Relaxed structures: TaS2

Superlattices of TaS2 and NbS2 were built with (0001) interfaces. Each has n planes of Ta and then n of Nb, and n was varied. Each stands free: its atoms and lattice relaxed, so the two kinds of layer share one in-plane lattice. The two pure crystals are given unstrained, in the same structure.

TaS2 (R3m), relaxed in r2SCAN+D3(BJ) (our DFT code):
{"group": "R3m", "cell": {"a": 3.34, "c": 35.834}, "sites": [["S", "3a", 0, 0, 0.2907], ["S", "3a", 0, 0, 0.4564], ["S", "3a", 0, 0, 0.5425], ["S", "3a", 0, 0, 0.7091], ["Ta", "3a", 0, 0, 0.1661], ["Ta", "3a", 0, 0, 0.9999]]}

TaS2 (R3m), relaxed in LDA (our DFT code):
{"group": "R3m", "cell": {"a": 3.283, "c": 34.512}, "sites": [["S", "3a", 0, 0, 0.2885], ["S", "3a", 0, 0, 0.4561], ["S", "3a", 0, 0, 0.5456], ["S", "3a", 0, 0, 0.711], ["Ta", "3a", 0, 0, 0.8343], ["Ta", "3a", 0, 0, 0.9998]]}

TaS2 (R3m), relaxed in HSE06+D3(BJ) (our DFT code):
{"group": "R3m", "cell": {"a": 3.29, "c": 34.37}, "sites": [["S", "3a", 0, 0, 0.2887], ["S", "3a", 0, 0, 0.4544], ["S", "3a", 0, 0, 0.5443], ["S", "3a", 0, 0, 0.7114], ["Ta", "3a", 0, 0, 0.0001], ["Ta", "3a", 0, 0, 0.1659]]}

TaNbS4 (R3m), 1 + 1 superlattice, relaxed in rVV10 (VASP):
{"group": "R3m", "cell": {"a": 3.386, "c": 35.944}, "sites": [["Nb", "3a", 0, 0, 0], ["S", "3a", 0, 0, 0.29], ["S", "3a", 0, 0, 0.4557], ["S", "3a", 0, 0, 0.543], ["S", "3a", 0, 0, 0.71], ["Ta", "3a", 0, 0, 0.1659]]}

TaNbS4 (R3m), 1 + 1 superlattice, relaxed in LDA (our DFT code):
{"group": "R3m", "cell": {"a": 3.282, "c": 34.39}, "sites": [["Nb", "3a", 0, 0, 0.0004], ["S", "3a", 0, 0, 0.2886], ["S", "3a", 0, 0, 0.4541], ["S", "3a", 0, 0, 0.544], ["S", "3a", 0, 0, 0.712], ["Ta", "3a", 0, 0, 0.1656]]}

TaNbS4 (R3m), 1 + 1 superlattice, relaxed in HSE06+D3(BJ) (our DFT code):
{"group": "R3m", "cell": {"a": 3.286, "c": 34.303}, "sites": [["Nb", "3a", 0, 0, 0.0001], ["S", "3a", 0, 0, 0.2885], ["S", "3a", 0, 0, 0.4542], ["S", "3a", 0, 0, 0.5444], ["S", "3a", 0, 0, 0.7117], ["Ta", "3a", 0, 0, 0.1658]]}

TaNbS4 (R3m), 2 + 2 superlattice, relaxed in r2SCAN+D3(BJ) (our DFT code):
{"group": "R3m", "cell": {"a": 3.345, "c": 71.32}, "sites": [["Nb", "3a", 0, 0, 0.5003], ["Nb", "3a", 0, 0, 0.5828], ["S", "3a", 0, 0, 0.1455], ["S", "3a", 0, 0, 0.2279], ["S", "3a", 0, 0, 0.2712], ["S", "3a", 0, 0, 0.3544], ["S", "3a", 0, 0, 0.645], ["S", "3a", 0, 0, 0.7282], ["S", "3a", 0, 0, 0.7714], ["S", "3a", 0, 0, 0.8552], ["Ta", "3a", 0, 0, 0.0831], ["Ta", "3a", 0, 0, 0.9997]]}

TaNbS4 (R3m), 2 + 2 superlattice, relaxed in rVV10 (VASP):
{"group": "R3m", "cell": {"a": 3.388, "c": 71.702}, "sites": [["Nb", "3a", 0, 0, 0.4172], ["Nb", "3a", 0, 0, 0.4997], ["S", "3a", 0, 0, 0.1447], ["S", "3a", 0, 0, 0.2284], ["S", "3a", 0, 0, 0.2721], ["S", "3a", 0, 0, 0.3552], ["S", "3a", 0, 0, 0.6453], ["S", "3a", 0, 0, 0.7285], ["S", "3a", 0, 0, 0.7723], ["S", "3a", 0, 0, 0.8548], ["Ta", "3a", 0, 0, 0.0002], ["Ta", "3a", 0, 0, 0.9169]]}

TaNbS4 (R3m), 2 + 2 superlattice, relaxed in LDA (our DFT code):
{"group": "R3m", "cell": {"a": 3.285, "c": 68.628}, "sites": [["Nb", "3a", 0, 0, 0.4174], ["Nb", "3a", 0, 0, 0.4995], ["S", "3a", 0, 0, 0.1437], ["S", "3a", 0, 0, 0.2278], ["S", "3a", 0, 0, 0.2728], ["S", "3a", 0, 0, 0.3559], ["S", "3a", 0, 0, 0.6444], ["S", "3a", 0, 0, 0.7281], ["S", "3a", 0, 0, 0.7731], ["S", "3a", 0, 0, 0.8554], ["Ta", "3a", 0, 0, 0.0001], ["Ta", "3a", 0, 0, 0.9171]]}

TaNbS4 (R3m), 2 + 2 superlattice, relaxed in HSE06+D3(BJ) (our DFT code):
{"group": "R3m", "cell": {"a": 3.288, "c": 68.451}, "sites": [["Nb", "3a", 0, 0, 0.5004], ["Nb", "3a", 0, 0, 0.5827], ["S", "3a", 0, 0, 0.1445], ["S", "3a", 0, 0, 0.227], ["S", "3a", 0, 0, 0.272], ["S", "3a", 0, 0, 0.3555], ["S", "3a", 0, 0, 0.644], ["S", "3a", 0, 0, 0.7272], ["S", "3a", 0, 0, 0.7724], ["S", "3a", 0, 0, 0.8562], ["Ta", "3a", 0, 0, 0.083], ["Ta", "3a", 0, 0, 0.9998]]}

NbS2 (R3m), relaxed in r2SCAN+D3(BJ) (our DFT code):
{"group": "R3m", "cell": {"a": 3.35, "c": 35.542}, "sites": [["Nb", "3a", 0, 0, 0.0001], ["Nb", "3a", 0, 0, 0.1659], ["S", "3a", 0, 0, 0.2902], ["S", "3a", 0, 0, 0.4559], ["S", "3a", 0, 0, 0.5428], ["S", "3a", 0, 0, 0.7098]]}

NbS2 (R3m), relaxed in rVV10 (VASP):
{"group": "R3m", "cell": {"a": 3.389, "c": 35.734}, "sites": [["Nb", "3a", 0, 0, 0.0001], ["Nb", "3a", 0, 0, 0.1659], ["S", "3a", 0, 0, 0.2898], ["S", "3a", 0, 0, 0.4555], ["S", "3a", 0, 0, 0.5432], ["S", "3a", 0, 0, 0.7103]]}

NbS2 (R3m), relaxed in LDA (our DFT code):
{"group": "R3m", "cell": {"a": 3.285, "c": 34.167}, "sites": [["Nb", "3a", 0, 0, 0.0004], ["Nb", "3a", 0, 0, 0.1655], ["S", "3a", 0, 0, 0.2884], ["S", "3a", 0, 0, 0.4537], ["S", "3a", 0, 0, 0.5443], ["S", "3a", 0, 0, 0.7124]]}

NbS2 (R3m), relaxed in HSE06+D3(BJ) (our DFT code):
{"group": "R3m", "cell": {"a": 3.286, "c": 34.081}, "sites": [["Nb", "3a", 0, 0, 0.0002], ["Nb", "3a", 0, 0, 0.1657], ["S", "3a", 0, 0, 0.2883], ["S", "3a", 0, 0, 0.4539], ["S", "3a", 0, 0, 0.5445], ["S", "3a", 0, 0, 0.7121]]}
